Relaxed structures: SrCO3

Films of SrCO3 with (001) faces were cut to different thicknesses. Each has the bulk's composition, and bare surfaces. The in-plane lattice was held at the bulk's, and all atoms relaxed.

The (001) surface of SrCO3 (Pnma), 4.2 Å film, relaxed in PBEsol (VASP):
10
Lattice="5.9511 0 0 0 5.1027 0 0 0 15.7971" pbc="T T F"
O 4.287 3.827 6.004
Sr 4.84 1.276 6.694
C 3.418 3.827 6.964
O 2.996 2.694 7.441
O 2.996 4.96 7.441
O 0.02 2.694 8.356
O 0.02 4.96 8.356
C 0.442 3.827 8.833
Sr 1.865 1.276 9.103
O 1.312 3.827 9.793

The (001) surface of SrCO3 (Pnma), 8.4 Å film, relaxed in PBEsol (VASP):
20
Lattice="5.9511 0 0 0 5.1027 0 0 0 20.0042" pbc="T T F"
O 3.733 3.827 6.48
Sr 4.591 1.276 6.752
O 0.484 2.695 7.414
O 0.484 4.959 7.414
C 3.52 3.827 7.744
C 0.528 3.827 8.033
O 3.456 2.709 8.416
O 3.456 4.945 8.416
Sr 1.529 1.276 9.343
O 0.652 3.827 9.336
O 5.299 1.276 10.669
Sr 4.422 3.827 10.662
O 2.495 0.157 11.589
O 2.495 2.394 11.589
C 5.423 1.276 11.972
C 2.431 1.276 12.26
O 5.467 0.144 12.59
O 5.467 2.407 12.59
Sr 1.36 3.827 13.252
O 2.218 1.276 13.524

The (001) surface of SrCO3 (Pnma), 12.6 Å film, relaxed in PBEsol (VASP):
30
Lattice="5.9511 0 0 0 5.1027 0 0 0 24.2113" pbc="T T F"
O 3.712 3.827 6.499
Sr 4.568 1.276 6.746
O 0.475 2.695 7.372
O 0.475 4.959 7.372
C 3.516 3.827 7.766
C 0.503 3.827 7.992
O 3.46 2.708 8.438
O 3.46 4.946 8.438
Sr 1.51 1.276 9.32
O 0.595 3.827 9.296
O 5.333 1.276 10.721
Sr 4.414 3.827 10.695
O 2.452 0.154 11.547
O 2.452 2.397 11.547
C 5.418 1.276 12.014
C 2.443 1.276 12.197
O 5.427 0.154 12.664
O 5.427 2.397 12.664
O 2.357 1.276 13.49
Sr 1.438 3.827 13.517
Sr 4.485 1.276 14.892
O 3.571 3.827 14.915
O 0.484 2.708 15.774
O 0.484 4.946 15.774
C 3.479 3.827 16.219
C 0.541 3.827 16.446
O 3.451 2.695 16.839
O 3.451 4.959 16.839
Sr 1.592 1.276 17.465
O 0.736 3.827 17.712

The (001) surface of SrCO3 (Pnma), 16.8 Å film, relaxed in PBEsol (VASP):
40
Lattice="5.9511 0 0 0 5.1027 0 0 0 28.4183" pbc="T T F"
O 3.713 3.827 6.497
Sr 4.567 1.276 6.744
O 0.473 2.695 7.373
O 0.473 4.959 7.373
C 3.517 3.827 7.764
C 0.502 3.827 7.993
O 3.46 2.708 8.435
O 3.46 4.946 8.435
Sr 1.51 1.276 9.319
O 0.595 3.827 9.297
O 5.338 1.276 10.732
Sr 4.417 3.827 10.694
O 2.457 0.154 11.536
O 2.457 2.397 11.536
C 5.419 1.276 12.025
C 2.46 1.276 12.188
O 5.426 0.154 12.675
O 5.426 2.397 12.675
O 2.397 1.276 13.48
Sr 1.446 3.827 13.504
Sr 4.505 1.276 14.914
O 3.555 3.827 14.938
O 0.525 2.705 15.743
O 0.525 4.949 15.743
C 3.491 3.827 16.231
C 0.532 3.827 16.393
O 3.494 2.706 16.882
O 3.494 4.948 16.882
Sr 1.534 1.276 17.724
O 0.613 3.827 17.686
O 5.356 1.276 19.121
Sr 4.442 3.827 19.099
O 2.491 0.157 19.983
O 2.491 2.395 19.983
C 5.449 1.276 20.425
C 2.435 1.276 20.655
O 5.478 0.143 21.045
O 5.478 2.408 21.045
Sr 1.384 3.827 21.675
O 2.238 1.276 21.921
